KCuH2O2 (C2)

KCuH2O2 was modelled from KLiH2O2 (C2; itself made from LiOH by substitution) by replacing Li by Cu.

Method
Our DFT code relaxed the cell in PBE+D3(BJ), with our DFT code's soft PAW datasets, plane waves to 420 eV, Gaussian smearing of 0.02 eV. That geometry also served for G0W0@PBE (ABINIT). A copy was also relaxed with the machine-learned potential MACE-MPA-0+D3(BJ).

Computing times, on virtual CPUs of a shared Intel Xeon (Granite Rapids) server
Method | k-points | One run
PBE+D3(BJ) (our DFT code) | 5×5×5 | 31 s on 1 CPU
r2SCAN+D3(BJ) (GPAW) | 5×5×5 | not given
HSE06 (VASP) | 3×3×3 | not given
G0W0@PBE (ABINIT) | 3×3×2 | not given
MACE-MPA-0+D3(BJ) | n/a | under 1 s on 1 CPU
One run is the wall time to compute the 6-atom cell from scratch, at fixed geometry with those k-points, plus any analysis of its bands, orbitals and charges, which differs between methods.

An atom moved by 1.1 Å as the cell relaxed, so its bonds may not be those that it was built with. The cell's proportions changed by 87% as it relaxed. A machine-learned potential finds that this structure, once disturbed, distorts and gains at least 30 meV per atom. The G0W0@PBE gap is rough, as its k-mesh is coarse.

Structure
The crystal is monoclinic (C2). Its primitive cell in POSCAR format:
KCuH2O2
1.0
3.6087 -3.0621 0.5532
3.6087 3.0621 0.5532
0.5754 0 3.9239
H Cu O K
2 1 2 1
Direct
0.2157 0.2448 0.0492
0.7552 0.7843 0.9508
0.8357 0.1643 0.5
0.0741 0.3889 0.1596
0.6111 0.9259 0.8404
0.3304 0.6696 0.5

Stability
At 0 K, PBE+D3(BJ) finds it unstable, with imaginary vibration at the zone centre (down to 82i cm⁻¹).

Properties
Method | Band gap (eV) | Formation energy (eV/atom) | Volume per atom (Å³) | Harmonic-mean electron mass (m_e)
PBE+D3(BJ) | 2.32 | −0.967 | 14.13 | 0.875
G0W0@PBE | 4.55 | n/a | n/a | n/a
MACE-MPA-0+D3(BJ) | n/a | −1.092 | 14.27 | n/a

In PBE+D3(BJ) the gap is indirect; the valence edge is mainly Cu d and O p. PBEsol+D3(BJ) in the program VASP disagrees on the volume per atom, giving 12.65 Å³.